Relaxed structures: HfPd6In

In HfPd6In, every In atom was replaced by Zn or Cd. Each began in the structure of HfPd6In, and the atoms and the lattice relaxed within its symmetry.

HfPd6In (P4/mmm), relaxed in AM05 (VASP):
{"group": "P4/mmm", "cell": {"a": 3.958, "c": 7.903}, "sites": [["Hf", "1a", 0, 0, 0], ["In", "1b", 0, 0, 0.5], ["Pd", "1c", 0.5, 0.5, 0], ["Pd", "1d", 0.5, 0.5, 0.5], ["Pd", "4i", 0, 0.5, 0.2451]]}

HfPd6In (P4/mmm), relaxed in rMS-RPBEl (VASP):
{"group": "P4/mmm", "cell": {"a": 3.985, "c": 7.962}, "sites": [["Hf", "1a", 0, 0, 0], ["In", "1b", 0, 0, 0.5], ["Pd", "1c", 0.5, 0.5, 0], ["Pd", "1d", 0.5, 0.5, 0.5], ["Pd", "4i", 0, 0.5, 0.2448]]}

HfPd6In (P4/mmm), relaxed in HISS (our DFT code):
{"group": "P4/mmm", "cell": {"a": 3.986, "c": 7.982}, "sites": [["Hf", "1a", 0, 0, 0], ["In", "1b", 0, 0, 0.5], ["Pd", "1c", 0.5, 0.5, 0], ["Pd", "1d", 0.5, 0.5, 0.5], ["Pd", "4i", 0, 0.5, 0.245]]}

HfPd6In (P4/mmm), relaxed in LDA (SIESTA):
{"group": "P4/mmm", "cell": {"a": 3.928, "c": 7.847}, "sites": [["Hf", "1a", 0, 0, 0], ["In", "1b", 0, 0, 0.5], ["Pd", "1c", 0.5, 0.5, 0], ["Pd", "1d", 0.5, 0.5, 0.5], ["Pd", "4i", 0, 0.5, 0.2444]]}

HfPd6Zn (P4/mmm), relaxed in r2SCAN (our DFT code):
{"group": "P4/mmm", "cell": {"a": 3.945, "c": 7.811}, "sites": [["Hf", "1a", 0, 0, 0], ["Pd", "1c", 0.5, 0.5, 0], ["Pd", "1d", 0.5, 0.5, 0.5], ["Pd", "4i", 0, 0.5, 0.2539], ["Zn", "1b", 0, 0, 0.5]]}

HfPd6Zn (P4/mmm), relaxed in PBEsol (our DFT code):
{"group": "P4/mmm", "cell": {"a": 3.918, "c": 7.754}, "sites": [["Hf", "1a", 0, 0, 0], ["Pd", "1c", 0.5, 0.5, 0], ["Pd", "1d", 0.5, 0.5, 0.5], ["Pd", "4i", 0, 0.5, 0.2546], ["Zn", "1b", 0, 0, 0.5]]}

HfPd6Zn (P4/mmm), relaxed in r2SCAN+SOC (our DFT code):
{"group": "P4/mmm", "cell": {"a": 3.944, "c": 7.811}, "sites": [["Hf", "1a", 0, 0, 0], ["Pd", "1c", 0.5, 0.5, 0], ["Pd", "1d", 0.5, 0.5, 0.5], ["Pd", "4i", 0, 0.5, 0.2538], ["Zn", "1b", 0, 0, 0.5]]}

HfPd6Zn (P4/mmm), relaxed in HISS (our DFT code):
{"group": "P4/mmm", "cell": {"a": 3.949, "c": 7.837}, "sites": [["Hf", "1a", 0, 0, 0], ["Pd", "1c", 0.5, 0.5, 0], ["Pd", "1d", 0.5, 0.5, 0.5], ["Pd", "4i", 0, 0.5, 0.2509], ["Zn", "1b", 0, 0, 0.5]]}

HfPd6Zn (P4/mmm), relaxed in HSE06 (our DFT code):
{"group": "P4/mmm", "cell": {"a": 3.957, "c": 7.824}, "sites": [["Hf", "1a", 0, 0, 0], ["Pd", "1c", 0.5, 0.5, 0], ["Pd", "1d", 0.5, 0.5, 0.5], ["Pd", "4i", 0, 0.5, 0.2516], ["Zn", "1b", 0, 0, 0.5]]}

HfPd6Cd (P4/mmm), relaxed in PBEsol (our DFT code):
{"group": "P4/mmm", "cell": {"a": 3.946, "c": 7.968}, "sites": [["Cd", "1b", 0, 0, 0.5], ["Hf", "1a", 0, 0, 0], ["Pd", "1c", 0.5, 0.5, 0], ["Pd", "1d", 0.5, 0.5, 0.5], ["Pd", "4i", 0, 0.5, 0.2449]]}

HfPd6Cd (P4/mmm), relaxed in AM05 (VASP):
{"group": "P4/mmm", "cell": {"a": 3.939, "c": 7.966}, "sites": [["Cd", "1b", 0, 0, 0.5], ["Hf", "1a", 0, 0, 0], ["Pd", "1c", 0.5, 0.5, 0], ["Pd", "1d", 0.5, 0.5, 0.5], ["Pd", "4i", 0, 0.5, 0.2439]]}

HfPd6Cd (P4/mmm), relaxed in r2SCAN+SOC (our DFT code):
{"group": "P4/mmm", "cell": {"a": 3.973, "c": 8.039}, "sites": [["Cd", "1b", 0, 0, 0.5], ["Hf", "1a", 0, 0, 0], ["Pd", "1c", 0.5, 0.5, 0], ["Pd", "1d", 0.5, 0.5, 0.5], ["Pd", "4i", 0, 0.5, 0.2437]]}

HfPd6Cd (P4/mmm), relaxed in rMS-RPBEl (VASP):
{"group": "P4/mmm", "cell": {"a": 3.968, "c": 8.025}, "sites": [["Cd", "1b", 0, 0, 0.5], ["Hf", "1a", 0, 0, 0], ["Pd", "1c", 0.5, 0.5, 0], ["Pd", "1d", 0.5, 0.5, 0.5], ["Pd", "4i", 0, 0.5, 0.2433]]}

HfPd6Cd (P4/mmm), relaxed in HISS (our DFT code):
{"group": "P4/mmm", "cell": {"a": 3.98, "c": 8.042}, "sites": [["Cd", "1b", 0, 0, 0.5], ["Hf", "1a", 0, 0, 0], ["Pd", "1c", 0.5, 0.5, 0], ["Pd", "1d", 0.5, 0.5, 0.5], ["Pd", "4i", 0, 0.5, 0.2419]]}

HfPd6Cd (P4/mmm), relaxed in HSE06 (our DFT code):
{"group": "P4/mmm", "cell": {"a": 3.983, "c": 8.056}, "sites": [["Cd", "1b", 0, 0, 0.5], ["Hf", "1a", 0, 0, 0], ["Pd", "1c", 0.5, 0.5, 0], ["Pd", "1d", 0.5, 0.5, 0.5], ["Pd", "4i", 0, 0.5, 0.2421]]}

HfPd6Cd (P4/mmm), relaxed in LDA (SIESTA):
{"group": "P4/mmm", "cell": {"a": 3.907, "c": 7.874}, "sites": [["Cd", "1b", 0, 0, 0.5], ["Hf", "1a", 0, 0, 0], ["Pd", "1c", 0.5, 0.5, 0], ["Pd", "1d", 0.5, 0.5, 0.5], ["Pd", "4i", 0, 0.5, 0.2445]]}

HfPd6Cd (P4/mmm), held on the lattice of HfPd6In, relaxed in r2SCAN (our DFT code):
{"group": "P4/mmm", "cell": {"a": 3.993, "c": 7.976}, "sites": [["Cd", "1b", 0, 0, 0.5], ["Hf", "1a", 0, 0, 0], ["Pd", "1c", 0.5, 0.5, 0], ["Pd", "1d", 0.5, 0.5, 0.5], ["Pd", "4i", 0, 0.5, 0.2438]]}

HfPd6Cd (P4/mmm), held on the lattice of HfPd6In, relaxed in PBEsol (our DFT code):
{"group": "P4/mmm", "cell": {"a": 3.966, "c": 7.916}, "sites": [["Cd", "1b", 0, 0, 0.5], ["Hf", "1a", 0, 0, 0], ["Pd", "1c", 0.5, 0.5, 0], ["Pd", "1d", 0.5, 0.5, 0.5], ["Pd", "4i", 0, 0.5, 0.2449]]}

HfPd6Cd (P4/mmm), held on the lattice of HfPd6In, relaxed in r2SCAN+SOC (our DFT code):
{"group": "P4/mmm", "cell": {"a": 3.992, "c": 7.976}, "sites": [["Cd", "1b", 0, 0, 0.5], ["Hf", "1a", 0, 0, 0], ["Pd", "1c", 0.5, 0.5, 0], ["Pd", "1d", 0.5, 0.5, 0.5], ["Pd", "4i", 0, 0.5, 0.2438]]}

HfPd6Cd (P4/mmm), held on the lattice of HfPd6In, relaxed in HISS (our DFT code):
{"group": "P4/mmm", "cell": {"a": 3.986, "c": 7.981}, "sites": [["Cd", "1b", 0, 0, 0.5], ["Hf", "1a", 0, 0, 0], ["Pd", "1c", 0.5, 0.5, 0], ["Pd", "1d", 0.5, 0.5, 0.5], ["Pd", "4i", 0, 0.5, 0.2423]]}

HfPd6Cd (P4/mmm), held on the lattice of HfPd6In, relaxed in HSE06 (our DFT code):
{"group": "P4/mmm", "cell": {"a": 3.992, "c": 7.994}, "sites": [["Cd", "1b", 0, 0, 0.5], ["Hf", "1a", 0, 0, 0], ["Pd", "1c", 0.5, 0.5, 0], ["Pd", "1d", 0.5, 0.5, 0.5], ["Pd", "4i", 0, 0.5, 0.2425]]}

HfPd6Cd (P4/mmm), held on the lattice of HfPd6In, relaxed in LDA (SIESTA):
{"group": "P4/mmm", "cell": {"a": 3.928, "c": 7.848}, "sites": [["Cd", "1b", 0, 0, 0.5], ["Hf", "1a", 0, 0, 0], ["Pd", "1c", 0.5, 0.5, 0], ["Pd", "1d", 0.5, 0.5, 0.5], ["Pd", "4i", 0, 0.5, 0.2444]]}
